Relaxed structures: Sr5N2Se2

Films of Sr5N2Se2 were cut with (100) or (110) faces. Each has the bulk's composition, and bare surfaces. Indices refer to the conventional cell of the ordered crystal (C2/m). The in-plane lattice was held at the bulk's, and all atoms relaxed.

Sr5N2Se2 (C2/m), relaxed in PBEsol:
{"group": "C2/m", "cell": {"a": 13.979, "b": 5.018, "c": 7.979, "beta": 124.62}, "sites": [["N", "4i", 0.1131, 0, 0.809], ["Se", "4i", 0.1215, 0.5, 0.2809], ["Sr", "2a", 0, 0, 0], ["Sr", "4i", 0.1187, 0, 0.5057], ["Sr", "4i", 0.1501, 0.5, 0.9101]]}

Sr5N2Se2 (C2/m), relaxed in r2SCAN+D4:
{"group": "C2/m", "cell": {"a": 14.108, "b": 5.052, "c": 8.033, "beta": 124.51}, "sites": [["N", "4i", 0.114, 0, 0.8102], ["Se", "4i", 0.1219, 0.5, 0.2822], ["Sr", "2a", 0, 0, 0], ["Sr", "4i", 0.1185, 0, 0.5061], ["Sr", "4i", 0.1506, 0.5, 0.9123]]}

The (100) surface of Sr5N2Se2 (C2/m), 11.5 Å film, relaxed in HSE06:
18
Lattice="5.035 0 0 0 8.0971 0 0 0 22.204" pbc="T T F"
Se 0 2.826 6.526
Sr 0 6.06 6.598
Sr 2.518 0.979 6.866
N 2.518 6.64 7.13
Sr 2.518 4.085 8.106
N 2.518 1.637 9.441
Se 0 5.312 9.591
Sr 2.518 7.217 9.598
Sr 0 2.161 9.887
Sr 2.518 1.944 12.317
Sr 0 4.985 12.606
Se 2.518 6.89 12.613
N 0 2.468 12.763
Sr 0 0.02 14.098
N 0 5.562 15.074
Sr 0 3.126 15.338
Sr 2.518 6.142 15.606
Se 2.518 1.278 15.678

The (100) surface of Sr5N2Se2 (C2/m), 11.5 Å film, relaxed in PBEsol:
18
Lattice="5.0176 0 0 0 7.9797 0 0 0 22.204" pbc="T T F"
Se 0 2.764 6.599
Sr 0 5.96 6.644
Sr 2.509 0.962 6.9
N 2.509 6.521 7.175
Sr 2.509 4.009 8.148
N 2.509 1.612 9.462
Se 0 5.238 9.598
Sr 2.509 7.094 9.626
Sr 0 2.105 9.903
Sr 2.509 1.941 12.301
Sr 0 4.931 12.578
Se 2.509 6.787 12.606
N 0 2.434 12.742
Sr 0 0.037 14.056
N 0 5.505 15.029
Sr 0 3.084 15.304
Se 2.509 1.281 15.605
Sr 2.509 6.066 15.56

The (100) surface of Sr5N2Se2 (C2/m), 11.5 Å film, relaxed in r2SCAN:
18
Lattice="5.0531 0 0 0 8.0825 0 0 0 22.204" pbc="T T F"
Se 0 2.807 6.532
Sr 0 6.038 6.584
Sr 2.527 0.976 6.855
N 2.527 6.615 7.124
Sr 2.527 4.068 8.109
N 2.527 1.636 9.45
Se 0 5.306 9.586
Sr 2.527 7.195 9.6
Sr 0 2.153 9.896
Sr 2.527 1.945 12.308
Sr 0 4.985 12.604
Se 2.527 6.874 12.618
N 0 2.462 12.754
Sr 0 0.029 14.095
N 0 5.565 15.08
Sr 0 3.121 15.349
Sr 2.527 6.142 15.62
Se 2.527 1.29 15.672

The (100) surface of Sr5N2Se2 (C2/m), 11.5 Å film, relaxed in r2SCAN+D4:
18
Lattice="5.0523 0 0 0 8.0326 0 0 0 22.204" pbc="T T F"
Se 0 2.777 6.543
Sr 0 5.994 6.59
Sr 2.526 0.966 6.854
N 2.526 6.566 7.129
Sr 2.526 4.034 8.124
N 2.526 1.63 9.461
Se 0 5.277 9.591
Sr 2.526 7.148 9.603
Sr 0 2.13 9.905
Sr 2.526 1.942 12.299
Sr 0 4.957 12.601
Se 2.526 6.828 12.613
N 0 2.442 12.743
Sr 0 0.038 14.08
N 0 5.539 15.075
Sr 0 3.107 15.35
Sr 2.526 6.111 15.614
Se 2.526 1.295 15.661

The (110) surface of Sr5N2Se2 (C2/m), 9.2 Å film, relaxed in HSE06:
18
Lattice="7.5291 0.0212 0 -3.1841 6.8113 0 0 0 21.0813" pbc="T T F"
Se 0.587 0.942 6.422
Sr 2.902 5.552 6.931
Sr 5.601 2.146 7.716
Sr -0.933 5.685 7.847
N 4.33 0.099 8.09
N 4.006 3.979 8.394
Sr 2.397 2.115 8.656
Se -0.038 3.402 9.954
Sr 1.555 5.988 10.334
Sr 4.753 4.415 10.747
Se 2.001 0.169 11.128
Sr -0.434 1.455 12.425
N 2.302 6.424 12.687
N 5.162 3.493 12.991
Sr -0.288 4.697 13.234
Sr 3.891 1.446 13.365
Sr 3.406 4.851 14.15
Se 1.376 2.628 14.659

The (110) surface of Sr5N2Se2 (C2/m), 9.2 Å film, relaxed in PBEsol:
18
Lattice="7.4264 0.0006 0 -3.1592 6.7423 0 0 0 21.0813" pbc="T T F"
Se 0.548 0.966 6.45
Sr 2.778 5.509 6.908
Sr 5.508 2.158 7.722
Sr -1.043 5.643 7.936
N 4.228 0.137 8.094
N 3.926 4.003 8.415
Sr 2.342 2.107 8.666
Se -0.068 3.366 9.981
Sr 1.562 5.923 10.282
Sr 4.632 4.344 10.799
Se 1.995 0.158 11.1
Sr -0.415 1.417 12.416
N 2.268 6.264 12.667
N 5.125 3.388 12.987
Sr -0.19 4.623 13.146
Sr 3.845 1.367 13.359
Sr 3.415 4.758 14.173
Se 1.379 2.559 14.632

The (110) surface of Sr5N2Se2 (C2/m), 9.2 Å film, relaxed in r2SCAN:
18
Lattice="7.525 0.0038 0 -3.1982 6.823 0 0 0 21.0813" pbc="T T F"
Se 0.554 0.975 6.422
Sr 2.835 5.579 6.889
Sr 5.577 2.178 7.704
Sr -1.03 5.719 7.901
N 4.293 0.131 8.076
N 3.976 4.04 8.401
Sr 2.378 2.133 8.65
Se -0.063 3.407 9.966
Sr 1.573 5.988 10.29
Sr 4.708 4.407 10.792
Se 2.017 0.161 11.116
Sr -0.425 1.435 12.431
N 2.305 6.355 12.68
N 5.186 3.441 13.005
Sr -0.215 4.672 13.18
Sr 3.902 1.394 13.378
Sr 3.446 4.816 14.192
Se 1.4 2.593 14.659

The (110) surface of Sr5N2Se2 (C2/m), 9.2 Å film, relaxed in r2SCAN+D4:
18
Lattice="7.4925 -0.0115 0 -3.1982 6.7998 0 0 0 21.0813" pbc="T T F"
Se 0.544 0.986 6.415
Sr 2.787 5.554 6.875
Sr 5.547 2.172 7.698
Sr -1.074 5.7 7.924
N 4.263 0.133 8.074
N 3.951 4.042 8.403
Sr 2.362 2.126 8.647
Se -0.074 3.389 9.972
Sr 1.569 5.965 10.272
Sr 4.664 4.372 10.809
Se 2.012 0.16 11.11
Sr -0.424 1.423 12.434
N 2.282 6.295 12.678
N 5.167 3.404 13.008
Sr -0.186 4.648 13.157
Sr 3.884 1.365 13.384
Sr 3.445 4.783 14.206
Se 1.394 2.562 14.667
